Li2AgTaO4 (I-42m)

Li2AgTaO4 was derived from Li2AgTaS4 (I-42m) by replacing S by O.

Structure relaxed by r2SCAN in our DFT code. Also run on that structure: G0W0@HSE06 (VASP). Relaxed separately: PBEsol (our DFT code) and the machine-learned potential SevenNet-l3i5.

Computing times, on virtual CPUs of a shared AMD EPYC server
Method | k-points | One run
r2SCAN (our DFT code) | 7×7×7 | 35 s on 1 CPU
PBEsol (our DFT code) | 7×7×7 | 28 s on 1 CPU
r2SCAN+D3(BJ)-ATM (our DFT code) | 7×7×7 | 23 s on 1 CPU
mBEEF (VASP) | 7×7×7 | not given
PBE0 (our DFT code) | 4×4×4 | 36 s on 1 CPU
HSE06 (VASP) | 4×4×4 | not given
G0W0@HSE06 (VASP) | 4×4×4 | not given
evGW0@r2SCAN (VASP) | 4×4×4 | not given
G0W0+BSE (VASP) | 8×8×8 | not given
SevenNet-l3i5 | n/a | under 1 s on 1 CPU
One run is the wall time to compute the 8-atom cell from scratch, at fixed geometry with those k-points, plus any analysis of its bands, orbitals and charges, which differs between methods. The time of a method with +BSE in its name includes its semilocal bands and screening, but not the run whose gap it borrows.

The G0W0@HSE06 gap is rough, as its basis and k-mesh aren't fully converged.

Band gap (eV): r2SCAN gives 2.42, G0W0@HSE06 gives 4.07, PBEsol gives 1.89
Formation energy (eV/atom): r2SCAN gives −2.196, PBEsol gives −2.031, SevenNet-l3i5 gives −2.036
Volume per atom (Å³): r2SCAN gives 12.74, PBEsol gives 12.68, SevenNet-l3i5 gives 13.24
Mean static permittivity: r2SCAN gives 7.2, PBEsol gives 7.4
Bulk modulus (GPa): PBEsol gives 63, SevenNet-l3i5 gives 54
Harmonic-mean electron mass (m_e): r2SCAN gives 0.608, PBEsol gives 0.591

In r2SCAN the gap is indirect; the valence edge is mainly Ag d and O p; the conduction edge is mainly Ag s, Li s and O s. The self-consistent evGW0@r2SCAN in the program VASP gives a band gap of 3.92 eV. Excitons were added by the Bethe-Salpeter equation (G0W0+BSE, in VASP), on r2SCAN bands moved rigidly to the gap of G0W0@HSE06. In tests, such excitons' binding energies lay 10 to 90% above those of published calculations. The ions are held still. In a polar crystal their screening weakens the real binding, at times severalfold if it is well under 1 eV. The equation's k-mesh and limited bands can put its refractive index 5% off, or 10% near the absorption edge. Too narrow a borrowed gap puts the excitons too low by as much, and an index too high. In G0W0+BSE, the lowest direct exciton's binding energy is 0.90 eV and the mean refractive index at 589 nm is 1.91. The binding energy counts from the smallest direct gap, and that exciton is dark or weak.

At 0 K, r2SCAN finds no imaginary vibration at the zone centre.

The crystal is tetragonal (I-42m). Its primitive cell in POSCAR format:
Li2AgTaO4
1.0
-2.4848 2.4848 4.1273
2.4848 -2.4848 4.1273
2.4848 2.4848 -4.1273
Li O Ag Ta
2 4 1 1
Direct
0.25 0.75 0.5
0.75 0.25 0.5
0.1535 0.5766 0
0.4234 0.4234 0.5769
0.5766 0.1535 0
0.8465 0.8465 0.4231
0 0 0
0.5 0.5 0

Li has 4 O at 2.02 Å; Ta has 4 O at 1.86 Å; Ag has 4 O at 2.31 Å.